Relaxed structures: Ca5TaN4F2

One point defect at a time was put into Ca5TaN4F2: N vacancy (5-fold site); Ca vacancy (5-fold site). The perfect cell has 36 atoms. Its lattice was held, and the atoms relaxed.

Ca5TaN4F2 (Amm2), relaxed in r2SCAN:
{"group": "Amm2", "cell": {"a": 6.994, "b": 9.611, "c": 5.784}, "sites": [["Ca", "2b", 0.5, 0, 0.9955], ["Ca", "8f", 0.2278, 0.1774, 0.5066], ["F", "4e", 0.5, 0.2212, 0.1855], ["N", "4c", 0.2224, 0, 0.7932], ["N", "4d", 0, 0.1675, 0.1925], ["Ta", "2a", 0, 0, 0.997]]}

Ca5TaN4F2 (Amm2), relaxed in PBEsol:
{"group": "Amm2", "cell": {"a": 6.962, "b": 9.533, "c": 5.75}, "sites": [["Ca", "2a", 0, 0, 0.9953], ["Ca", "8f", 0.2728, 0.1775, 0.5068], ["F", "4d", 0, 0.2201, 0.1863], ["N", "4c", 0.2767, 0, 0.7919], ["N", "4e", 0.5, 0.169, 0.1929], ["Ta", "2b", 0.5, 0, 0.9971]]}

A neutral N vacancy (5-fold site) in Ca5TaN4F2 (Amm2), 36-atom cell, relaxed in r2SCAN:
35
Lattice="-6.9937 4.8056 -2.8919 6.9937 4.8056 2.8919 6.9937 0 -5.7839" pbc="T T T"
N 1.977 5.073 -7.441
Ca 5.062 6.391 -6.228
Ca 2.047 3.21 -5.871
Ca 5.203 3.074 -5.701
Ca 1.834 6.666 -5.668
Ca 7.001 9.31 -5.633
F -0.262 7.032 -4.099
F 0.079 2.945 -4.028
N 10.441 3.226 -3.965
N 10.557 6.41 -3.973
F 7.178 7.164 -3.986
F 6.975 2.803 -3.931
N 3.638 3.14 -3.937
Ca 5.117 1.605 -2.885
Ca 1.913 1.854 -2.865
Ta -3.514 4.746 -2.903
Ta 3.427 4.759 -2.945
Ca 6.921 4.984 -2.911
Ca 4.96 7.712 -2.931
Ta 10.514 4.818 -2.821
Ca 0.133 4.982 -2.759
Ca 1.524 8.169 -2.82
N -1.895 4.473 -1.84
N 4.933 5.324 -1.82
N 8.906 4.823 -1.725
N 2.076 4.299 -1.629
N 12.05 4.725 -1.594
F 0.202 6.914 -1.188
N 3.272 8.005 -1.179
N 3.595 1.539 -1.096
F -0.046 2.007 -0.954
Ca 4.772 3.513 -0.251
Ca 2.171 6.199 -0.141
Ca 1.824 2.712 0.123
Ca 5.288 6.777 0.112

A neutral N vacancy (5-fold site) in Ca5TaN4F2 (Amm2), 36-atom cell, relaxed in PBEsol:
35
Lattice="-6.9621 4.7664 -2.8749 6.9621 4.7664 2.8749 6.9621 0 -5.7499" pbc="T T T"
N 1.964 5.025 -7.418
Ca 5.02 6.309 -6.154
Ca 2.035 3.203 -5.838
Ca 5.183 2.994 -5.683
Ca 1.818 6.582 -5.647
Ca 6.972 9.21 -5.594
N 10.495 6.362 -3.969
F -0.271 7.067 -4.019
F 0.106 2.847 -3.929
F 6.952 2.775 -3.912
N 3.649 3.133 -3.925
N 10.395 3.172 -3.949
F 7.123 7.107 -3.949
Ca 5.131 1.593 -2.86
Ca 1.952 1.848 -2.867
Ta -3.491 4.708 -2.896
Ta 3.423 4.751 -2.929
Ca 6.904 4.941 -2.89
Ca 4.953 7.708 -2.919
Ta 10.451 4.775 -2.814
Ca 0.119 4.922 -2.775
Ca 1.556 8.086 -2.809
N -1.882 4.428 -1.814
N 4.936 5.272 -1.803
N 8.858 4.801 -1.694
N 2.067 4.278 -1.623
N 11.995 4.715 -1.614
N 3.267 7.919 -1.178
N 3.58 1.542 -1.104
F 0.157 6.977 -1.141
F -0.046 1.89 -0.968
Ca 4.721 3.466 -0.252
Ca 2.123 6.153 -0.131
Ca 1.794 2.69 0.112
Ca 5.23 6.732 0.08

A neutral Ca vacancy (5-fold site) in Ca5TaN4F2 (Amm2), 36-atom cell, relaxed in r2SCAN:
35
Lattice="-6.9937 4.8056 -2.8919 6.9937 4.8056 2.8919 6.9937 0 -5.7839" pbc="T T T"
N 2.005 4.844 -7.523
Ca 3.533 6.104 -5.983
Ca 1.99 2.993 -5.802
Ca 5.214 3.092 -5.818
Ca 7.016 9.144 -5.718
F 6.835 2.965 -4.2
F 0.093 3.182 -4.112
F -0.256 7.132 -4.105
N 3.652 3.336 -4.037
N 10.314 3.398 -4.025
N 10.69 6.452 -3.978
F 7.224 6.717 -4.04
N 3.185 6.409 -3.779
Ca 5.132 1.663 -2.954
Ca 5.103 7.608 -3.026
Ca 1.944 8.145 -2.998
Ta -3.434 4.727 -2.943
Ca 1.921 2.042 -2.794
Ta 3.482 4.812 -2.764
Ta 10.565 4.891 -2.809
Ca 7.093 4.671 -2.722
Ca 0.096 5.238 -2.654
N -1.908 4.689 -1.725
N 5.1 5.121 -1.697
N 9.007 5.228 -1.661
N 1.979 4.387 -1.558
N 12.127 4.707 -1.604
F 0.477 7.234 -1.322
N 3.571 7.954 -1.164
N 3.575 1.557 -1.131
F 0.014 1.879 -1.135
Ca 4.837 3.298 -0.084
Ca 2.207 6.27 -0.067
Ca 5.33 6.765 0.014
Ca 1.753 2.645 0.248

A neutral Ca vacancy (5-fold site) in Ca5TaN4F2 (Amm2), 36-atom cell, relaxed in PBEsol:
35
Lattice="-6.9621 4.7664 -2.8749 6.9621 4.7664 2.8749 6.9621 0 -5.7499" pbc="T T T"
N 1.992 4.827 -7.474
Ca 3.557 6.05 -5.953
Ca 1.986 3.006 -5.775
Ca 5.191 3.04 -5.775
Ca 6.985 9.083 -5.674
F 6.816 2.953 -4.17
F 0.091 3.147 -4.074
F -0.239 7.038 -4.053
N 3.639 3.297 -4.013
N 10.295 3.362 -4.008
N 10.615 6.416 -3.961
F 7.182 6.713 -4.011
N 3.21 6.367 -3.769
Ca 5.068 7.586 -3.015
Ca 1.914 8.046 -3.003
Ca 5.127 1.667 -2.921
Ta -3.428 4.682 -2.934
Ca 1.927 2.012 -2.784
Ta 10.509 4.855 -2.79
Ca 7.052 4.688 -2.743
Ta 3.478 4.772 -2.741
Ca 0.081 5.161 -2.636
N -1.905 4.614 -1.716
N 5.093 5.058 -1.661
N 12.076 4.705 -1.595
N 8.946 5.162 -1.641
N 1.964 4.352 -1.55
F 0.435 7.2 -1.317
N 3.528 7.866 -1.17
N 3.569 1.556 -1.127
F 0.019 1.807 -1.139
Ca 4.835 3.254 -0.072
Ca 2.176 6.219 -0.07
Ca 5.285 6.71 0.011
Ca 1.755 2.624 0.251
